Relaxed structures: YZrCl2

Biaxial strain was applied to a sheet of YZrCl2 in its plane. Positive strain is tensile. Only the atoms relaxed in the strained cells.

A sheet of YZrCl2, relaxed in PBE:
4
Lattice="3.5793 0 0 -1.7896 3.0998 0 0 0 19.0843" pbc="T T F"
Cl 0 2.067 6.49
Zr 1.79 1.033 8.174
Y 0 0 10.78
Cl 0 2.067 12.588

A sheet of YZrCl2, +1.2% biaxial strain in its plane, relaxed in PBE:
4
Lattice="3.6222 0 0 -1.8111 3.1369 0 0 0 19.0843" pbc="T T F"
Cl 0 2.091 6.513
Zr 1.811 1.046 8.178
Y 0 0 10.776
Cl 0 2.091 12.566

A sheet of YZrCl2, +2.4% biaxial strain in its plane, relaxed in PBE:
4
Lattice="3.6652 0 0 -1.8326 3.1741 0 0 0 19.0843" pbc="T T F"
Cl 0 2.116 6.536
Zr 1.833 1.058 8.182
Y 0 0 10.772
Cl 0 2.116 12.543

A sheet of YZrCl2, +3.6% biaxial strain in its plane, relaxed in PBE:
4
Lattice="3.7081 0 0 -1.8541 3.2113 0 0 0 19.0843" pbc="T T F"
Cl 0 2.141 6.559
Zr 1.854 1.07 8.185
Y 0 0 10.768
Cl 0 2.141 12.52
